Relaxed structures: Rb3AuO

In Rb3AuO, one O atom in 7 was replaced by N, Cl or Se. All runs used one cell of 35 atoms, in which the atoms and the lattice relaxed.

Rb3AuO (started in Pm-3m), relaxed in HSE06:
{"group": "R-3m", "cell": {"a": 7.861, "c": 9.625}, "sites": [["Au", "3a", 0, 0, 0], ["O", "3b", 0, 0, 0.5], ["Rb", "9e", 0, 0.5, 0]]}

Rb3AuO (started in Pm-3m), relaxed in HSE12:
{"group": "R-3m", "cell": {"a": 7.841, "c": 9.6}, "sites": [["Au", "3a", 0, 0, 0], ["O", "3b", 0, 0, 0.5], ["Rb", "9e", 0, 0.5, 0]]}

N substituting for O in Rb3AuO (Pm-3m), 1 in 7, spin-polarized, relaxed in r2SCAN:
35
Lattice="-5.559 -5.5585 -5.4736 5.5668 -11.1193 -0.0054 -11.1216 0.0087 5.4686" pbc="T T T"
Rb -2.752 -5.716 -2.907
Rb -5.587 -13.943 -2.757
O -2.846 -13.907 -2.753
Rb -0.141 -13.941 -2.833
O -8.316 -8.346 -2.801
Rb -5.555 -8.316 -2.818
Rb -8.359 -5.56 -2.837
O -2.771 -8.415 -2.732
Rb 0.004 -8.339 -2.74
N -2.779 -2.779 -2.737
Rb -2.83 -11.133 -2.543
Au -5.553 -5.568 -0.052
Rb -8.284 -13.793 0.017
Au -11.083 -11.115 0.003
Au -5.561 -11.101 0.042
Au -0.031 -11.102 0.007
Rb -13.802 -8.601 -0.005
Rb -8.272 -8.363 -0.037
Rb -2.841 -8.306 0.026
Rb 2.689 -8.068 -0.005
Au -11.083 -5.567 -0.018
Au -0.031 -5.554 -0.013
Rb -2.83 -2.876 -0.027
Rb -8.34 -2.775 -0.002
Au 0 0 0
Rb -8.284 -5.536 2.533
O -8.343 -8.254 2.722
Rb -2.777 -5.555 2.732
O -8.268 -2.762 2.742
Rb -5.527 -2.726 2.747
Rb -2.755 -11.109 2.827
Rb -5.559 -8.353 2.807
O -2.798 -8.323 2.79
Rb -10.972 -2.728 2.822
Rb -8.362 -10.953 2.897

N substituting for O in Rb3AuO (Pm-3m), 1 in 7, spin-polarized, relaxed in PBEsol:
35
Lattice="-5.5283 -5.4965 -5.4357 5.5274 -10.9879 -0.0042 -11.0458 0.0066 5.4182" pbc="T T T"
Rb -0.157 -13.766 -2.822
O -8.27 -8.244 -2.8
Rb -5.52 -8.205 -2.773
Rb -2.756 -5.614 -2.81
Rb -8.354 -5.483 -2.79
Rb -5.547 -13.726 -2.703
O -2.827 -13.728 -2.736
O -2.756 -8.268 -2.698
Rb 0 -8.242 -2.72
N -2.764 -2.748 -2.718
Rb -2.822 -10.982 -2.576
Rb -8.252 -8.245 -0.058
Rb -8.275 -13.693 -0.019
Au -11.027 -10.995 -0.025
Au -5.527 -10.976 0.018
Au -0.025 -10.961 -0.005
Rb -13.691 -8.434 -0.011
Rb -2.795 -8.233 0.036
Rb 2.644 -8.044 -0.01
Au -11.022 -5.517 -0.017
Au -5.52 -5.501 -0.04
Au -0.02 -5.483 0.003
Rb -2.772 -2.785 -0.003
Rb -8.287 -2.745 -0.009
Au 0 0 0
Rb -8.225 -5.496 2.555
O -8.291 -8.21 2.677
Rb -2.759 -5.491 2.707
Rb -5.5 -2.751 2.681
O -8.22 -2.75 2.714
Rb -2.692 -10.994 2.769
Rb -8.29 -10.863 2.788
Rb -5.527 -8.273 2.751
O -2.776 -8.234 2.779
Rb -10.89 -2.711 2.8

N substituting for O in Rb3AuO (Pm-3m), 1 in 7, spin-polarized, relaxed in HSE06:
35
Lattice="-5.6186 -5.6184 -5.5298 5.6185 -11.2339 -0.0027 -11.2343 0.0027 5.5242" pbc="T T T"
Rb -5.648 -14.055 -2.753
O -2.884 -14.057 -2.772
Rb -0.15 -14.062 -2.822
O -2.803 -8.496 -2.76
O -8.408 -8.435 -2.82
Rb -5.625 -8.43 -2.816
Rb 0 -8.426 -2.766
Rb -2.812 -5.769 -2.848
Rb -8.461 -5.626 -2.828
N -2.809 -2.809 -2.765
Rb -2.861 -11.242 -2.672
Rb -8.415 -13.996 0.031
Au -11.224 -11.231 -0.005
Au -5.615 -11.212 0.019
Au -0.027 -11.215 -0.002
Rb -13.96 -8.566 -0.008
Rb -8.391 -8.415 -0.032
Rb -2.844 -8.434 0.024
Rb 2.726 -8.284 0
Au -11.208 -5.635 -0.006
Au -5.619 -5.638 -0.028
Au -0.01 -5.618 -0.003
Rb -2.819 -2.854 -0.039
Rb -8.426 -2.808 -0.003
Au 0 0 0
Rb -8.374 -5.608 2.664
Rb -5.587 -2.794 2.744
Rb -2.773 -11.224 2.819
Rb -8.422 -11.08 2.839
O -8.431 -8.353 2.751
Rb -5.61 -8.419 2.807
O -2.827 -8.415 2.811
Rb -2.808 -5.616 2.761
Rb -11.085 -2.787 2.813
O -8.351 -2.792 2.764

N substituting for O in Rb3AuO (Pm-3m), 1 in 7, spin-polarized, relaxed in HSE12:
35
Lattice="-5.6044 -5.6053 -5.5162 5.6055 -11.2095 -0.0021 -11.207 0.0031 5.5116" pbc="T T T"
O -2.877 -14.027 -2.764
Rb -0.149 -14.029 -2.811
O -2.796 -8.479 -2.753
O -8.386 -8.415 -2.81
Rb -5.611 -8.414 -2.807
Rb 0.001 -8.407 -2.759
Rb -2.807 -5.758 -2.836
Rb -8.442 -5.614 -2.817
N -2.802 -2.803 -2.758
Rb -5.634 -14.023 -2.743
Rb -2.854 -11.217 -2.67
Rb -8.396 -13.967 0.036
Au -11.196 -11.206 -0.004
Au -5.601 -11.187 0.02
Au -0.026 -11.19 -0.002
Rb -13.927 -8.537 -0.007
Rb -8.372 -8.395 -0.031
Rb -2.833 -8.416 0.024
Rb 2.721 -8.274 0
Au -11.18 -5.621 -0.005
Au -5.605 -5.624 -0.027
Au -0.01 -5.606 -0.002
Rb -8.406 -2.801 -0.002
Rb -2.81 -2.845 -0.042
Au 0 0 0
O -8.41 -8.333 2.746
Rb -8.351 -5.595 2.664
Rb -5.572 -2.789 2.736
Rb -2.764 -11.197 2.811
Rb -8.399 -11.054 2.829
Rb -5.594 -8.398 2.8
O -2.819 -8.396 2.803
Rb -2.801 -5.603 2.755
Rb -11.057 -2.783 2.805
O -8.329 -2.785 2.757

Cl substituting for O in Rb3AuO (Pm-3m), 1 in 7, relaxed in r2SCAN:
35
Lattice="-5.5683 -5.5978 -5.5831 5.5793 -11.1597 -0.0469 -11.1662 0.0196 5.5931" pbc="T T T"
Rb -3.035 -5.949 -3.586
Rb -5.572 -14.102 -3.311
O -2.77 -8.439 -2.904
O -2.91 -13.923 -2.74
Rb -0.304 -13.919 -2.663
Rb -5.63 -8.475 -2.74
O -8.387 -8.378 -2.721
Rb -8.384 -5.566 -2.647
Rb -2.974 -11.148 -2.476
Rb -0.008 -8.092 -2.53
Rb -7.898 -13.721 -0.393
Au -0.015 -11.253 -0.082
Rb -2.972 -8.106 -0.098
Au -11.176 -5.651 -0.085
Au -5.563 -5.486 -0.091
Rb -3.215 -13.91 0.034
Au -10.858 -11.395 0.007
Au 5.226 -11.103 -0.03
Rb -13.447 -9.015 0.041
Rb -8.463 -8.485 0.01
Rb 2.955 -8.104 0.015
Au -5.615 -10.993 0.088
Au 0.017 -5.551 0.185
Rb -2.917 -2.695 0.271
Rb -8.197 -5.579 2.394
O -2.775 -8.37 2.631
Rb -2.792 -11.154 2.699
Rb -2.889 -5.548 2.701
Cl -13.876 -2.904 2.73
Rb -5.626 -2.629 2.728
Rb -5.559 -8.428 2.838
O -8.404 -8.25 2.849
Rb -8.527 -10.859 2.901
O -8.335 -2.835 2.895
Rb -10.84 -2.787 3.529

Cl substituting for O in Rb3AuO (Pm-3m), 1 in 7, relaxed in PBEsol:
35
Lattice="-5.511 -5.5545 -5.5254 5.5244 -11.0707 -0.0516 -11.0647 0.0179 5.5501" pbc="T T T"
Rb -3.038 -5.901 -3.602
Rb -5.512 -13.993 -3.327
O -2.731 -8.36 -2.886
O -2.88 -13.807 -2.695
Rb -5.584 -8.439 -2.728
O -8.317 -8.315 -2.699
Rb -0.295 -13.805 -2.569
Rb -8.288 -5.523 -2.594
Rb -0.004 -7.953 -2.475
Rb -2.927 -11.05 -2.423
Rb -7.771 -13.564 -0.387
Au -0.015 -11.169 -0.077
Rb -2.979 -8.023 -0.101
Au -11.072 -5.638 -0.095
Au -5.493 -5.43 -0.089
Rb -3.281 -13.798 0.044
Au -10.724 -11.343 0.004
Au 5.127 -11.038 -0.037
Rb -8.411 -8.462 0.01
Rb 2.971 -8.02 0.024
Au -5.538 -10.86 0.084
Rb -13.26 -8.97 0.054
Au 0.03 -5.509 0.226
Rb -2.891 -2.643 0.254
Rb -8.079 -5.546 2.343
O -2.742 -8.307 2.609
Rb -2.907 -5.502 2.643
Rb -2.772 -11.067 2.689
Cl -13.734 -2.896 2.696
Rb -5.591 -2.579 2.655
Rb -5.505 -8.404 2.84
O -8.33 -8.188 2.836
Rb -8.493 -10.779 2.908
O -8.272 -2.833 2.878
Rb -10.74 -2.801 3.568

Cl substituting for O in Rb3AuO (Pm-3m), 1 in 7, relaxed in HSE06:
35
Lattice="-5.6575 -5.6637 -5.662 5.645 -11.3027 -0.0123 -11.3048 -0.0013 5.6532" pbc="T T T"
Rb -5.669 -14.115 -3.056
Rb -2.957 -5.993 -2.964
O -2.945 -14.139 -2.825
Rb -0.352 -14.124 -2.795
Rb -5.698 -8.58 -2.753
O -2.846 -8.581 -2.847
Rb -0.012 -8.446 -2.754
Rb -8.574 -5.641 -2.756
Cl -2.838 -2.838 -2.833
Rb -2.925 -11.305 -2.711
O -8.494 -8.488 -2.747
Rb -8.395 -14.148 -0.348
Au -5.632 -5.611 -0.059
Rb -2.994 -14.131 0.002
Au -11.251 -11.358 0.05
Au -5.731 -11.342 0.047
Au 0.022 -11.334 -0.041
Au 5.624 -11.29 -0.004
Rb -13.973 -8.709 0.019
Rb -8.555 -8.451 -0.012
Rb -2.876 -8.482 -0.011
Rb 2.84 -8.318 -0.01
Au -11.37 -5.645 0.045
Au -0.07 -5.599 -0.031
Rb -2.846 -2.769 0.327
O -2.848 -8.476 2.722
Rb -5.646 -8.444 2.749
Rb -8.403 -5.663 2.7
Rb -2.754 -11.318 2.769
O -8.492 -8.386 2.847
Rb -2.871 -5.646 2.824
O -8.412 -2.826 2.839
Rb -8.466 -10.977 2.855
Rb -5.682 -2.83 2.852
Rb -10.992 -2.812 3.048

Se substituting for O in Rb3AuO (Pm-3m), 1 in 7, relaxed in r2SCAN:
35
Lattice="-5.6219 -5.6182 -5.6197 5.5027 -11.089 -0.0282 -11.0953 -0.0308 5.5021" pbc="T T T"
Rb -0.53 -13.717 -4.268
Rb -8.335 -5.635 -3.083
Se -3.051 -3.052 -3.051
O -2.835 -13.855 -2.954
Rb -5.629 -9.228 -2.789
O -2.934 -8.324 -2.765
O -8.202 -8.431 -2.671
Rb -2.407 -11.021 -2.636
Rb -4.259 -6.025 -2.631
Rb -5.53 -13.719 -2.425
Rb -8.673 -11.357 -2.145
Rb -8.23 -15.367 -0.558
Au 5.24 -11.34 -0.282
Au -10.466 -5.428 -0.197
Rb -7.628 -3.077 -0.238
Rb -14.179 -8.346 -0.134
Au 0.043 -5.387 -0.132
Au 0.11 -11.233 0.003
Rb 1.89 -8.264 -0.032
Au -5.739 -11.077 0.086
Au -11.297 -10.482 0.073
Rb -8.171 -8.109 0.062
Rb -2.609 -7.891 0.066
Rb -2.768 -3.073 0.239
Au -5.404 -5.692 0.64
Rb -2.761 -11.118 1.857
Rb -11.341 -7.646 2.426
Rb -10.857 -2.789 2.428
Rb -8.67 -10.879 2.703
O -8.15 -2.6 2.689
Rb -5.613 -8.578 2.771
O -2.742 -8.426 2.761
O -8.412 -8.17 2.896
Rb -8.092 -5.438 2.93
Rb -5.416 -2.576 3.006

Se substituting for O in Rb3AuO (Pm-3m), 1 in 7, relaxed in PBEsol:
35
Lattice="-5.5754 -5.5687 -5.5712 5.4422 -10.9752 -0.0292 -10.9854 -0.0358 5.4418" pbc="T T T"
Rb -0.531 -13.585 -4.239
Rb -8.279 -5.592 -3.106
O -2.816 -13.717 -2.938
Rb -5.585 -9.173 -2.756
O -8.131 -8.36 -2.656
O -2.92 -8.24 -2.738
Rb -2.351 -10.901 -2.607
Rb -4.236 -5.965 -2.611
Rb -5.476 -13.574 -2.367
Rb -8.629 -11.265 -2.092
Rb -8.166 -15.231 -0.562
Au 5.189 -11.215 -0.272
Rb -7.518 -3.085 -0.257
Au -10.349 -5.358 -0.218
Au 0.041 -5.317 -0.163
Rb -14.092 -8.284 -0.149
Au 0.121 -11.154 -0.008
Rb 1.836 -8.176 -0.037
Rb -8.085 -7.999 0.047
Au -5.722 -10.971 0.097
Au -11.209 -10.369 0.078
Rb -2.576 -7.769 0.075
Rb -2.738 -3.072 0.231
Au -5.335 -5.651 0.653
Rb -2.73 -11.01 1.797
Rb -11.252 -7.533 2.364
Se -14.008 -3.063 2.416
Rb -10.756 -2.766 2.37
Rb -8.618 -10.78 2.663
Rb -5.568 -8.536 2.724
O -2.714 -8.349 2.732
O -8.073 -2.579 2.652
O -8.341 -8.096 2.856
Rb -7.989 -5.394 2.91
Rb -5.37 -2.543 3.001

Se substituting for O in Rb3AuO (Pm-3m), 1 in 7, relaxed in HSE06:
35
Lattice="-5.6949 -5.6925 -5.6925 5.6605 -11.3447 -0.0059 -11.3476 -0.0103 5.6607" pbc="T T T"
Rb -0.371 -14.04 -3.626
Rb -8.533 -5.71 -2.976
O -2.9 -14.22 -2.892
Se 2.777 -14.224 -2.888
O -2.893 -8.551 -2.875
Rb -5.623 -14.075 -2.748
Rb -2.753 -11.274 -2.735
Rb -5.746 -8.962 -2.721
O -8.464 -8.58 -2.676
Rb -3.635 -6.024 -2.694
Rb -8.691 -11.495 -2.443
Rb -8.396 -14.986 -0.372
Au -11.063 -5.648 -0.177
Rb 2.384 -8.376 -0.054
Rb -8.103 -3.005 -0.142
Au -0.076 -0.068 -0.066
Au -5.532 -11.333 -0.027
Au -0.025 -11.189 0.001
Au -11.527 -11.067 0.012
Rb -14.323 -8.526 -0.05
Rb -2.732 -8.406 0.072
Rb -8.465 -8.295 0.055
Au 0.012 -5.682 0.16
Au -5.64 -5.831 0.302
Rb -2.804 -3.098 0.345
Rb -2.711 -11.4 2.379
Rb -11.005 -2.802 2.555
Rb -11.496 -8.105 2.66
Rb -8.793 -11.007 2.843
Rb -5.709 -8.627 2.83
O -2.871 -8.548 2.794
O -8.335 -2.772 2.771
O -8.581 -8.337 2.888
Rb -8.306 -5.605 2.889
Rb -5.603 -2.783 3.052
